SbGaAsN (I212121)

This crystal was derived from InGaP2 (P-4m2; itself made from GaP by substitution) by replacing 50% of the P by As in an ordered pattern, then replacing P by N, then replacing In by Sb.

Method
We optimised the atoms and lattice with plane-wave PBEsol in VASP, keeping the symmetry. For comparison we relaxed it with the machine-learned potential PET-OMat-S.

Computing times, on virtual CPUs of a shared server
Method | k-points | One run
PBEsol (VASP) | 7×7×7 | 2.2 min on 2 CPUs
PET-OMat-S | n/a | under 1 s on 1 CPU
One run is the wall time to compute the 8-atom cell from scratch, at fixed geometry with those k-points, plus any analysis of its bands, orbitals and charges, which differs between methods.

A machine-learned potential finds that this structure, once disturbed, distorts and gains at least 72 meV per atom. The density of states is a broadened average over interpolated bands, and can be 20% or more from the value at the Fermi level itself.

Structure
data_SbGaAsN
_symmetry_space_group_name_H-M 'I212121'
_symmetry_Int_Tables_number 24
_cell_length_a 4.889
_cell_length_b 5.601
_cell_length_c 11.374
_cell_angle_alpha 90
_cell_angle_beta 90
_cell_angle_gamma 90
loop_
_atom_site_label
_atom_site_fract_x
_atom_site_fract_y
_atom_site_fract_z
As1 0 0.25 0.3791
N1 0 0.25 0.9093
Ga1 0.25 0.0666 0
Sb1 0.6314 0 0.25

Properties
Formation energy (eV/atom): PBEsol gives 0.122, PET-OMat-S gives 0.144
Volume per atom (Å³): PBEsol gives 19.47, PET-OMat-S gives 20.29
Density of states at E_F (states/eV per atom): PBEsol gives 0.17

It has no band gap in PBEsol.

Stability
At 0 K, PET-OMat-S finds it unstable, with imaginary vibration at the zone centre (down to 77i cm⁻¹). In PBEsol it is unstable against its elements.